Relaxed structures: Si7CGe6

The amount of Ga in Si7CGe6 was varied, by putting it in place of one Si atom (site 3 of 7) in cells of 28 and 14 atoms. In each cell the atoms and the lattice relaxed.

Si7CGe6 (Cm), relaxed in PBE (SIESTA):
{"group": "Cm", "cell": {"a": 12.742, "b": 3.864, "c": 11.567, "beta": 95.64}, "sites": [["C", "2a", 0.3951, 0.5, 0.8239], ["Ge", "2a", 0.031, 0, 0.3884], ["Ge", "2a", 0.1064, 0.5, 0.6915], ["Ge", "2a", 0.1837, 0, 0.9524], ["Ge", "2a", 0.2508, 0.5, 0.2546], ["Ge", "2a", 0.3214, 0, 0.5565], ["Ge", "2a", 0.4623, 0, 0.0863], ["Si", "2a", 0.066, 0.5, 0.2744], ["Si", "2a", 0.1345, 0, 0.5746], ["Si", "2a", 0.2462, 0.5, 0.8527], ["Si", "2a", 0.2841, 0, 0.1404], ["Si", "2a", 0.3543, 0.5, 0.4413], ["Si", "2a", 0.4242, 0, 0.7468], ["Si", "2a", 0.49, 0.5, 0.9663]]}

Ga substituting for Si (site 3 of 7) in Si7CGe6 (Cm), 7.14% Ga, relaxed in LDA (GPAW):
28
Lattice="-6.2395 1.8827 0.0027 0.0035 7.5422 0.0009 1.1374 -3.772 -11.353" pbc="T T T"
Ge 0.58 -1.893 -10.372
Ge 0.575 1.893 -10.362
Si -1.716 -1.888 -9.788
Si -1.725 1.885 -9.77
Ge -2.227 -0.012 -8.484
Ge -2.236 3.779 -8.457
Si -4.567 -0.009 -8.253
Si -4.575 3.775 -8.241
Ge -5.112 1.88 -6.972
Ge -5.152 5.657 -6.942
Ga -1.178 -0.002 -6.332
Si -1.188 3.77 -6.32
Ge -1.721 1.893 -4.988
Ge -1.732 5.646 -4.993
Si -4.079 1.895 -4.845
Si -4.082 5.639 -4.829
Ge -4.588 3.763 -3.486
Ge -4.579 7.542 -3.519
Si -0.671 5.638 -2.861
Si -0.675 1.907 -2.849
C -1.117 -0.008 -1.998
C -1.107 3.774 -1.968
Si -3.003 3.772 -1.672
Si -3.005 7.537 -1.705
Ge -3.901 1.871 -0.56
Ge -3.899 5.668 -0.548
Si -0.088 -0.003 -0.39
Si -0.081 3.774 -0.362

Ga substituting for Si (site 3 of 7) in Si7CGe6 (Cm), 7.14% Ga, relaxed in PBE (SIESTA):
28
Lattice="-6.3761 1.9245 0.008 0.0023 7.7056 0.0011 1.1724 -3.8541 -11.6071" pbc="T T T"
Ge 0.594 -1.935 -10.598
Ge 0.592 1.933 -10.586
Si -1.747 -1.931 -10.009
Si -1.754 1.925 -9.99
Ge -2.276 -0.014 -8.689
Ge -2.28 3.86 -8.653
Si -4.658 -0.007 -8.429
Si -4.664 3.858 -8.414
Ge -5.211 1.921 -7.12
Ge -5.255 5.782 -7.089
Ga -1.196 0 -6.487
Si -1.203 3.853 -6.472
Ge -1.757 1.939 -5.104
Ge -1.77 5.765 -5.111
Si -4.159 1.938 -4.946
Si -4.164 5.761 -4.93
Ge -4.677 3.845 -3.562
Ge -4.667 7.706 -3.595
Si -0.682 1.951 -2.919
Si -0.68 5.759 -2.932
C -1.145 -0.008 -2.031
C -1.135 3.857 -2.001
Si -3.072 3.855 -1.699
Si -3.075 7.701 -1.732
Ge -3.988 1.912 -0.567
Ge -3.986 5.791 -0.552
Si -0.097 -0.003 -0.391
Si -0.09 3.856 -0.363

Ga substituting for Si (site 3 of 7) in Si7CGe6 (Cm), 14.3% Ga, relaxed in LDA (GPAW):
14
Lattice="0 -3.7048 0 6.2791 1.8524 -0.0198 -1.1772 -0.0001 11.5245" pbc="T T T"
Ge 5.701 0 1.007
Si 3.392 0 1.538
Ge 2.878 -1.852 2.878
Si 0.553 -1.852 3.125
Ge -0.005 0 4.458
Ga 3.959 -1.852 5.021
Ge 3.349 0 6.525
Si 1.003 0 6.598
Ge 0.484 -1.852 7.976
Si 4.431 0 8.644
C 3.982 -1.853 9.528
Si 2.073 -1.852 9.783
Ge 1.156 0 10.95
Si 5.013 -1.852 11.136

Ga substituting for Si (site 3 of 7) in Si7CGe6 (Cm), 14.3% Ga, relaxed in PBE (SIESTA):
14
Lattice="0 -3.8029 0 6.4094 1.9015 -0.0266 -1.2135 0 11.7697" pbc="T T T"
Ge 5.82 0 1.024
Si 3.463 0 1.563
Ge 2.936 -1.901 2.91
Si 0.565 -1.901 3.201
Ge 0.004 0 4.55
Ga 4.037 -1.901 5.112
Si 1.016 0 6.748
Ge 3.409 0 6.657
Ge 0.488 -1.901 8.139
Si 4.512 0 8.822
C 4.047 -1.901 9.737
Si 2.099 -1.901 9.999
Ge 1.17 0 11.178
Si 5.099 -1.901 11.376
